Relaxed structures: NaSnN

Films of NaSnN with (11-20) faces were cut to different thicknesses. Each has the bulk's composition, and bare surfaces. The in-plane lattice was held at the bulk's, and all atoms relaxed.

The (11-20) surface of NaSnN (P63mc), 5.0 Å film, relaxed in PBEsol (VASP):
18
Lattice="10.8852 0 0 0 5.7517 0 0 0 16.3205" pbc="T T F"
Na 7.948 0.039 5.671
Na 2.506 5.713 5.671
Sn 0.799 2.344 6.373
Sn 6.241 3.408 6.373
N 6.402 1.422 6.61
N 0.96 4.329 6.61
Sn 5.17 0.681 8.16
N 10.863 1.534 8.16
Na 8.463 1.919 8.16
Na 3.021 3.832 8.16
N 5.42 4.217 8.16
Sn 10.613 5.071 8.16
N 6.402 1.422 9.71
N 0.96 4.329 9.71
Sn 0.799 2.344 9.948
Sn 6.241 3.408 9.948
Na 7.948 0.039 10.65
Na 2.506 5.713 10.65

The (11-20) surface of NaSnN (P63mc), 6.6 Å film, relaxed in PBEsol (VASP):
24
Lattice="10.8852 0 0 0 5.7517 0 0 0 17.9807" pbc="T T F"
Na 2.706 0.322 5.871
Na 8.149 5.429 5.871
Sn 0.791 2.839 6.196
Sn 6.233 2.913 6.196
N 6.46 0.967 6.644
N 1.017 4.784 6.644
Sn 5.249 0.033 8.065
N 0.695 1.957 8.113
N 6.138 3.794 8.113
Sn 10.691 5.719 8.065
Na 7.93 1.805 8.491
Na 2.487 3.947 8.491
Na 2.487 1.071 9.489
Na 7.93 4.681 9.489
N 6.138 0.919 9.868
Sn 10.691 2.843 9.916
Sn 5.249 2.909 9.916
N 0.695 4.833 9.868
N 1.017 1.909 11.337
N 6.46 3.843 11.337
Sn 6.233 0.037 11.785
Sn 0.791 5.714 11.785
Na 8.149 2.554 12.11
Na 2.706 3.198 12.11

The (11-20) surface of NaSnN (P63mc), 8.3 Å film, relaxed in PBEsol (VASP):
30
Lattice="10.8852 0 0 0 5.7517 0 0 0 19.641" pbc="T T F"
Na 2.752 0.361 5.928
Na 8.195 5.391 5.928
Sn 0.762 2.83 6.194
Sn 6.204 2.922 6.194
N 6.467 0.968 6.582
N 1.024 4.783 6.582
Sn 5.331 0.01 8.059
Sn 10.773 5.742 8.059
N 0.824 1.968 8.155
N 6.267 3.783 8.155
Na 8.018 1.82 8.315
Na 2.576 3.932 8.315
N 6.301 0.897 9.82
Na 2.437 1.005 9.82
Sn 5.252 2.806 9.82
Sn 10.695 2.946 9.82
Na 7.88 4.747 9.82
N 0.859 4.855 9.82
Na 8.018 1.82 11.326
Na 2.576 3.932 11.326
N 0.824 1.968 11.486
N 6.267 3.783 11.486
Sn 5.331 0.01 11.582
Sn 10.773 5.742 11.582
N 6.467 0.968 13.059
N 1.024 4.783 13.059
Sn 0.762 2.83 13.447
Sn 6.204 2.922 13.447
Na 2.752 0.361 13.713
Na 8.195 5.391 13.713

The (11-20) surface of NaSnN (P63mc), 10.0 Å film, relaxed in PBEsol (VASP):
36
Lattice="10.8852 0 0 0 5.7517 0 0 0 21.3012" pbc="T T F"
Na 2.815 0.339 5.929
Na 8.257 5.413 5.929
Sn 0.877 2.825 6.204
Sn 6.319 2.927 6.204
N 6.543 0.976 6.622
N 1.1 4.776 6.622
Sn 5.355 0.025 8.055
N 0.829 1.96 8.149
N 6.272 3.792 8.149
Sn 10.797 5.726 8.055
Na 8.041 1.811 8.422
Na 2.598 3.941 8.422
Na 2.45 1.004 9.719
Na 7.892 4.748 9.719
Sn 5.249 2.809 9.805
Sn 10.691 2.943 9.805
N 6.31 0.898 9.863
N 0.868 4.853 9.863
N 0.868 1.978 11.438
N 6.31 3.774 11.438
Sn 10.691 0.067 11.496
Sn 5.249 5.684 11.496
Na 7.892 1.872 11.582
Na 2.45 3.88 11.582
Na 2.598 1.065 12.879
Na 8.041 4.687 12.879
N 6.272 0.916 13.152
Sn 5.355 2.901 13.246
Sn 10.797 2.851 13.246
N 0.829 4.836 13.152
N 1.1 1.9 14.679
N 6.543 3.852 14.679
Sn 6.319 0.051 15.098
Sn 0.877 5.7 15.098
Na 8.257 2.537 15.372
Na 2.815 3.215 15.372
